ScTaPt2Ga2 (Pmc21)

The starting structure is that of ZrPtSi (Pnma), with Zr replaced by equal parts of Sc and Ta and Si replaced by Ga in one ordered arrangement.

r2SCAN: meta-GGA DFT (VASP), gave the structure
MACE-MPA-0: machine-learned potential, relaxed for itself
LDA: plane-wave DFT (GPAW), at the r2SCAN geometry

Computing times, on virtual CPUs of a shared Intel Xeon server
Method | k-points | One run
r2SCAN (VASP) | 9×5×6 | not given
LDA (GPAW) | 9×5×6 | 3.6 min on 4 CPUs
r2SCAN+rVV10 (VASP) | 9×5×6 | not given
MACE-MPA-0 | n/a | under 1 s on 1 CPU
One run is the wall time to compute the 12-atom cell from scratch, at fixed geometry with those k-points, plus any analysis of its bands, orbitals and charges, which differs between methods.

The density of states is a broadened average over interpolated bands, and can be 20% or more from the value at the Fermi level itself.

The crystal is orthorhombic (Pmc21). Its primitive cell in extended XYZ format, in Å:
12
Lattice="-4.0643 0 0 0 7.6462 0 0 0 -6.3326" pbc="T T T"
Sc 0 3.355 -3.364
Sc 0 4.291 -0.198
Ga 0 6.659 -1.649
Ga 0 0.987 -4.815
Ga -2.032 2.745 -1.513
Ga -2.032 4.901 -4.679
Ta -2.032 7.292 -6.195
Ta -2.032 0.354 -3.028
Pt 0 6.23 -4.164
Pt 0 1.416 -0.998
Pt -2.032 2.431 -5.28
Pt -2.032 5.215 -2.113

Formation energy (eV/atom): r2SCAN gives −0.799, MACE-MPA-0 gives −0.763
Volume per atom (Å³): r2SCAN gives 16.40, MACE-MPA-0 gives 16.62
Bulk modulus (GPa): MACE-MPA-0 gives 167
Density of states within 0.4 eV of E_F (states/eV per atom): r2SCAN gives 0.59, LDA gives 0.64

It has no band gap in r2SCAN, and the states at the Fermi level are mainly Ta d and Pt d. r2SCAN in the program GPAW has no result, as its relaxation didn't settle in 14 steps.

At 0 K, MACE-MPA-0 finds no imaginary vibration in a supercell of 48 atoms.